Relaxed structures: YFe2GeSi

Biaxial strain was applied to YFe2GeSi in the (001) plane. Positive strain is tensile. The atoms and the rest of the lattice relaxed, so that the only stress is the imposed one.

YFe2GeSi (I4mm), spin-polarized, relaxed in mBEEF (VASP) (doubtful):
{"group": "I4mm", "cell": {"a": 3.886, "c": 10.544}, "sites": [["Fe", "4b", 0, 0.5, 0.2559], ["Ge", "2a", 0, 0, 0.6162], ["Si", "2a", 0, 0, 0.385], ["Y", "2a", 0, 0, 0.9989]]}

YFe2GeSi (I4mm), spin-polarized, relaxed in HISS (our DFT code) (doubtful):
{"group": "I4mm", "cell": {"a": 3.93, "c": 10.768}, "sites": [["Fe", "4b", 0, 0.5, 0.256], ["Ge", "2a", 0, 0, 0.6112], ["Si", "2a", 0, 0, 0.389], ["Y", "2a", 0, 0, 0.9995]]}

YFe2GeSi (I4mm), -0.75% biaxial strain in the (001) plane, spin-polarized, relaxed in PBEsol (our DFT code):
{"group": "I4mm", "cell": {"a": 3.908, "c": 9.747}, "sites": [["Fe", "4b", 0, 0.5, 0.2567], ["Ge", "2a", 0, 0, 0.6294], ["Si", "2a", 0, 0, 0.3677], ["Y", "2a", 0, 0, 0.0013]]}

YFe2GeSi (I4mm), -0.75% biaxial strain in the (001) plane, spin-polarized, relaxed in r2SCAN (our DFT code) (doubtful):
{"group": "I4mm", "cell": {"a": 3.861, "c": 10.705}, "sites": [["Fe", "4b", 0, 0.5, 0.2563], ["Ge", "2a", 0, 0, 0.6142], ["Si", "2a", 0, 0, 0.3862], ["Y", "2a", 0, 0, 0.9988]]}

YFe2GeSi (I4mm), -0.75% biaxial strain in the (001) plane, spin-polarized, relaxed in mBEEF (VASP) (doubtful):
{"group": "I4mm", "cell": {"a": 3.858, "c": 10.607}, "sites": [["Fe", "4b", 0, 0.5, 0.2559], ["Ge", "2a", 0, 0, 0.6153], ["Si", "2a", 0, 0, 0.3855], ["Y", "2a", 0, 0, 0.9993]]}

YFe2GeSi (I4mm), -0.75% biaxial strain in the (001) plane, spin-polarized, relaxed in HSE06 (our DFT code) (doubtful):
{"group": "I4mm", "cell": {"a": 3.881, "c": 10.307}, "sites": [["Fe", "4b", 0, 0.5, 0.2576], ["Ge", "2a", 0, 0, 0.6233], ["Si", "2a", 0, 0, 0.3743], ["Y", "2a", 0, 0, 0.999]]}

YFe2GeSi (I4mm), +0.75% biaxial strain in the (001) plane, spin-polarized, relaxed in PBEsol (our DFT code):
{"group": "I4mm", "cell": {"a": 3.967, "c": 9.564}, "sites": [["Fe", "4b", 0, 0.5, 0.2568], ["Ge", "2a", 0, 0, 0.6324], ["Si", "2a", 0, 0, 0.3645], ["Y", "2a", 0, 0, 0.0013]]}

YFe2GeSi (I4mm), +0.75% biaxial strain in the (001) plane, spin-polarized, relaxed in r2SCAN (our DFT code) (doubtful):
{"group": "I4mm", "cell": {"a": 3.92, "c": 10.599}, "sites": [["Fe", "4b", 0, 0.5, 0.2563], ["Ge", "2a", 0, 0, 0.6151], ["Si", "2a", 0, 0, 0.3852], ["Y", "2a", 0, 0, 0.9989]]}

YFe2GeSi (I4mm), +0.75% biaxial strain in the (001) plane, spin-polarized, relaxed in mBEEF (VASP) (doubtful):
{"group": "I4mm", "cell": {"a": 3.916, "c": 10.476}, "sites": [["Fe", "4b", 0, 0.5, 0.2559], ["Ge", "2a", 0, 0, 0.6183], ["Si", "2a", 0, 0, 0.3842], ["Y", "2a", 0, 0, 0.9974]]}

YFe2GeSi (I4mm), +0.75% biaxial strain in the (001) plane, spin-polarized, relaxed in HSE06 (our DFT code) (doubtful):
{"group": "I4mm", "cell": {"a": 3.939, "c": 10.219}, "sites": [["Fe", "4b", 0, 0.5, 0.2577], ["Ge", "2a", 0, 0, 0.6234], ["Si", "2a", 0, 0, 0.3742], ["Y", "2a", 0, 0, 0.9987]]}

YFe2GeSi (I4mm), +1.5% biaxial strain in the (001) plane, spin-polarized, relaxed in PBEsol (our DFT code):
{"group": "I4mm", "cell": {"a": 3.996, "c": 9.498}, "sites": [["Fe", "4b", 0, 0.5, 0.2568], ["Ge", "2a", 0, 0, 0.6334], ["Si", "2a", 0, 0, 0.3634], ["Y", "2a", 0, 0, 0.0014]]}

YFe2GeSi (I4mm), +1.5% biaxial strain in the (001) plane, spin-polarized, relaxed in r2SCAN (our DFT code) (doubtful):
{"group": "I4mm", "cell": {"a": 3.949, "c": 10.546}, "sites": [["Fe", "4b", 0, 0.5, 0.2563], ["Ge", "2a", 0, 0, 0.6155], ["Si", "2a", 0, 0, 0.3847], ["Y", "2a", 0, 0, 0.9989]]}

YFe2GeSi (I4mm), +1.5% biaxial strain in the (001) plane, spin-polarized, relaxed in mBEEF (VASP) (doubtful):
{"group": "I4mm", "cell": {"a": 3.945, "c": 10.425}, "sites": [["Fe", "4b", 0, 0.5, 0.2561], ["Ge", "2a", 0, 0, 0.6186], ["Si", "2a", 0, 0, 0.3836], ["Y", "2a", 0, 0, 0.9974]]}

YFe2GeSi (I4mm), +1.5% biaxial strain in the (001) plane, spin-polarized, relaxed in HSE06 (our DFT code) (doubtful):
{"group": "I4mm", "cell": {"a": 3.969, "c": 10.741}, "sites": [["Fe", "4b", 0, 0.5, 0.2561], ["Ge", "2a", 0, 0, 0.6124], ["Si", "2a", 0, 0, 0.3881], ["Y", "2a", 0, 0, 0.999]]}

YFe2GeSi (I4mm), +1.5% biaxial strain in the (001) plane, other dimensions held, spin-polarized, relaxed in PBEsol (our DFT code):
{"group": "I4mm", "cell": {"a": 3.996, "c": 9.644}, "sites": [["Fe", "4b", 0, 0.5, 0.2569], ["Ge", "2a", 0, 0, 0.6336], ["Si", "2a", 0, 0, 0.3634], ["Y", "2a", 0, 0, 0.001]]}

YFe2GeSi (I4mm), +1.5% biaxial strain in the (001) plane, other dimensions held, spin-polarized, relaxed in r2SCAN (our DFT code) (doubtful):
{"group": "I4mm", "cell": {"a": 3.949, "c": 10.652}, "sites": [["Fe", "4b", 0, 0.5, 0.2564], ["Ge", "2a", 0, 0, 0.6153], ["Si", "2a", 0, 0, 0.385], ["Y", "2a", 0, 0, 0.9987]]}

YFe2GeSi (I4mm), +1.5% biaxial strain in the (001) plane, other dimensions held, spin-polarized, relaxed in mBEEF (VASP) (doubtful):
{"group": "I4mm", "cell": {"a": 3.945, "c": 10.541}, "sites": [["Fe", "4b", 0, 0.5, 0.256], ["Ge", "2a", 0, 0, 0.6169], ["Si", "2a", 0, 0, 0.3842], ["Y", "2a", 0, 0, 0.9986]]}

YFe2GeSi (I4mm), +1.5% biaxial strain in the (001) plane, other dimensions held, spin-polarized, relaxed in HSE06 (our DFT code) (doubtful):
{"group": "I4mm", "cell": {"a": 3.969, "c": 10.257}, "sites": [["Fe", "4b", 0, 0.5, 0.2561], ["Ge", "2a", 0, 0, 0.6147], ["Si", "2a", 0, 0, 0.3852], ["Y", "2a", 0, 0, 0.9997]]}
